NaMg4LaBi4 (P2/m)

The starting structure is that of CaMg2Bi2 (P-3m1), with Ca replaced by equal parts of Na and La in one ordered arrangement.

Structure relaxed by PBEsol in the program VASP. Relaxed separately: the machine-learned potential PET-MAD-S 1.6.

Computing times, on virtual CPUs of a shared server
Method | k-points | One run
PBEsol (VASP) | 3×5×3 | not given
MS2 (GPAW) | 3×5×3 | 8 min on 8 CPUs
PET-MAD-S 1.6 | n/a | under 1 s on 1 CPU
One run is the wall time to compute the 10-atom cell from scratch, at fixed geometry with those k-points, plus any analysis of its bands, orbitals and charges, which differs between methods.

The crystal is monoclinic (P2/m). Its primitive cell in extended XYZ format, in Å:
10
Lattice="7.6508 0 -0.0153 0 4.767 0 -0.0161 0 8.2443" pbc="T T T"
Na -0.008 2.384 4.122
Mg 4.806 2.384 6.841
Mg 2.832 0 5.463
Mg 4.803 0 2.766
Mg 2.828 2.384 1.388
La 0 0 0
Bi 5.79 0 5.497
Bi 1.807 2.384 6.866
Bi 5.828 2.384 1.363
Bi 1.844 0 2.732

At 0 K, PBEsol finds no imaginary vibration at the zone centre.

Property | Method and value
Formation energy (eV/atom) | PBEsol gives −0.475, PET-MAD-S 1.6 gives −0.633
Bulk modulus (GPa) | PBEsol gives 36, PET-MAD-S 1.6 gives 35
Shear modulus (GPa) | PBEsol gives 21, PET-MAD-S 1.6 gives 22